Ti2VMn2Zn3 (Amm2)

The starting structure is that of MnZn (Pm-3m), with 1/2 of the Mn replaced by Ti and 1/4 of the Zn replaced by V in one ordered arrangement.

The geometry is from PBEsol (VASP, 500 eV cutoff) under symmetry constraints. Values from the machine-learned potential MACE-MPA-0 follow a separate relaxation.

Computing times, on virtual CPUs of a shared server
Method | k-points | One run
PBEsol (VASP) | 14×8×8 | 4.1 min on 16 CPUs
MACE-MPA-0 | n/a | under 1 s on 1 CPU
One run is the wall time to compute the 8-atom cell from scratch, at fixed geometry with those k-points, plus any analysis of its bands, orbitals and charges, which differs between methods.

The formation energy's elemental references include antiferromagnetic fcc Mn. The spins were started parallel, and another order may lie lower.

The crystal is orthorhombic (Amm2). Its primitive cell in POSCAR format:
Ti2VMn2Zn3
1.0
0 2.9656 0
-2.9208 0 6.2692
2.9208 0 6.2692
Ti V Mn Zn
2 1 2 3
Direct
0 0.4986 0.0084
0 0.0084 0.4986
0.5 0.3885 0.3885
0 0.2604 0.7291
0 0.7291 0.2604
0.5 0.1099 0.1099
0.5 0.8886 0.8886
0.5 0.6165 0.6165

Property | Method and value
Formation energy (eV/atom) | MACE-MPA-0 gives −0.080
Volume per atom (Å³) | MACE-MPA-0 gives 14.32
Bulk modulus (GPa) | MACE-MPA-0 gives 104

At 0 K, MACE-MPA-0 finds no imaginary vibration in a supercell of 32 atoms.